Relaxed structures: IrO2

The crystal structure of IrO2 was changed from rutile to Pa-3, anatase or fluorite. The composition was held, and the atoms and the lattice relaxed within each structure's symmetry.

IrO2 (Pa-3), relaxed in r2SCAN+D3(BJ) (our DFT code):
{"group": "Pa-3", "cell": {"a": 4.87}, "sites": [["Ir", "4a", 0, 0, 0], ["O", "8c", 0.1509, 0.6509, 0.8491]]}

IrO2 (Pa-3), relaxed in optB88-vdW (SIESTA):
{"group": "Pa-3", "cell": {"a": 4.916}, "sites": [["Ir", "4a", 0, 0, 0], ["O", "8c", 0.1488, 0.6488, 0.8512]]}

IrO2 (I41/amd), relaxed in r2SCAN+D3(BJ) (our DFT code):
{"group": "I4_1/amd", "origin": 2, "cell": {"a": 3.88, "c": 9.547}, "sites": [["Ir", "4a", 0, 0.25, 0.875], ["O", "8e", 0, 0.25, 0.0873]]}

IrO2 (I41/amd), relaxed in optB88-vdW (SIESTA):
{"group": "I4_1/amd", "origin": 2, "cell": {"a": 3.911, "c": 9.639}, "sites": [["Ir", "4a", 0, 0.25, 0.875], ["O", "8e", 0, 0.25, 0.0875]]}

IrO2 (Fm-3m), unstable to distortion according to a learned potential, relaxed in r2SCAN (our DFT code):
{"group": "Fm-3m", "cell": {"a": 4.913}, "sites": [["Ir", "4a", 0, 0, 0], ["O", "8c", 0.25, 0.25, 0.25]]}

IrO2 (Fm-3m), unstable to distortion according to a learned potential, relaxed in PBEsol (our DFT code):
{"group": "Fm-3m", "cell": {"a": 4.896}, "sites": [["Ir", "4a", 0, 0, 0], ["O", "8c", 0.25, 0.25, 0.25]]}

IrO2 (Fm-3m), unstable to distortion according to a learned potential, relaxed in r2SCAN+D3(BJ) (our DFT code):
{"group": "Fm-3m", "cell": {"a": 4.902}, "sites": [["Ir", "4a", 0, 0, 0], ["O", "8c", 0.25, 0.25, 0.25]]}

IrO2 (Fm-3m), unstable to distortion according to a learned potential, relaxed in optB88-vdW (SIESTA):
{"group": "Fm-3m", "cell": {"a": 4.949}, "sites": [["Ir", "4a", 0, 0, 0], ["O", "8c", 0.25, 0.25, 0.25]]}
